Relaxed structures: HfMoN2

Biaxial strain was applied to HfMoN2 in the (10-10) plane. Positive strain is tensile. The atoms and the rest of the lattice relaxed, so that the only stress is the imposed one.

HfMoN2 (P-6m2), -0.75% biaxial strain in the (10-10) plane, relaxed in r2SCAN (VASP):
{"group": "Amm2", "cell": {"a": 10.146, "b": 3.134, "c": 5.519}, "sites": [["Hf", "4c", 0.3571, 0, 0.6687], ["Mo", "4c", 0.1269, 0, 0.3318], ["N", "2a", 0, 0, 0.6635], ["N", "2b", 0.5, 0, 0.335], ["N", "4c", 0.2482, 0, 0.0004]]}

HfMoN2 (P-6m2), -0.75% biaxial strain in the (10-10) plane, relaxed in PBEsol (Quantum ESPRESSO):
{"group": "Amm2", "cell": {"a": 10.166, "b": 3.096, "c": 5.447}, "sites": [["Hf", "4c", 0.3584, 0, 0.6683], ["Mo", "4c", 0.128, 0, 0.332], ["N", "2a", 0, 0, 0.6637], ["N", "2b", 0.5, 0, 0.3354], ["N", "4c", 0.2435, 0, 0.0001]]}

HfMoN2 (P-6m2), -1.5% biaxial strain in the (10-10) plane, relaxed in r2SCAN (VASP):
{"group": "Amm2", "cell": {"a": 10.07, "b": 3.111, "c": 5.572}, "sites": [["Hf", "4c", 0.3566, 0, 0.6707], ["Mo", "4c", 0.1271, 0, 0.3301], ["N", "2a", 0, 0, 0.6602], ["N", "2b", 0.5, 0, 0.3366], ["N", "4c", 0.2478, 0, 0.0008]]}

HfMoN2 (P-6m2), -1.5% biaxial strain in the (10-10) plane, relaxed in PBEsol (Quantum ESPRESSO):
{"group": "Amm2", "cell": {"a": 10.089, "b": 3.073, "c": 5.496}, "sites": [["Hf", "4c", 0.3579, 0, 0.6701], ["Mo", "4c", 0.1281, 0, 0.3305], ["N", "2a", 0, 0, 0.6606], ["N", "2b", 0.5, 0, 0.3376], ["N", "4c", 0.2433, 0, 0.0003]]}

HfMoN2 (P-6m2), -2.25% biaxial strain in the (10-10) plane, relaxed in r2SCAN (VASP):
{"group": "Amm2", "cell": {"a": 9.993, "b": 3.087, "c": 5.628}, "sites": [["Hf", "4c", 0.3562, 0, 0.6727], ["Mo", "4c", 0.1273, 0, 0.3286], ["N", "2a", 0, 0, 0.6568], ["N", "2b", 0.5, 0, 0.3382], ["N", "4c", 0.2473, 0, 0.0012]]}

HfMoN2 (P-6m2), -2.25% biaxial strain in the (10-10) plane, relaxed in PBEsol (Quantum ESPRESSO):
{"group": "Amm2", "cell": {"a": 10.012, "b": 3.049, "c": 5.55}, "sites": [["Hf", "4c", 0.3575, 0, 0.672], ["Mo", "4c", 0.1283, 0, 0.3289], ["N", "2a", 0, 0, 0.6573], ["N", "2b", 0.5, 0, 0.3399], ["N", "4c", 0.243, 0, 0.0005]]}

HfMoN2 (P-6m2), -2.25% biaxial strain in the (10-10) plane, other dimensions held, relaxed in r2SCAN (VASP):
{"group": "Amm2", "cell": {"a": 9.993, "b": 3.087, "c": 5.47}, "sites": [["Hf", "4c", 0.3577, 0, 0.6694], ["Mo", "4c", 0.1277, 0, 0.3311], ["N", "2a", 0, 0, 0.662], ["N", "2b", 0.5, 0, 0.3364], ["N", "4c", 0.2471, 0, 0.0004]]}

HfMoN2 (P-6m2), -2.25% biaxial strain in the (10-10) plane, other dimensions held, relaxed in PBEsol (Quantum ESPRESSO):
{"group": "Amm2", "cell": {"a": 10.012, "b": 3.049, "c": 5.403}, "sites": [["Hf", "4c", 0.3589, 0, 0.6691], ["Mo", "4c", 0.1284, 0, 0.3312], ["N", "2a", 0, 0, 0.662], ["N", "2b", 0.5, 0, 0.337], ["N", "4c", 0.2431, 0, 0.0002]]}
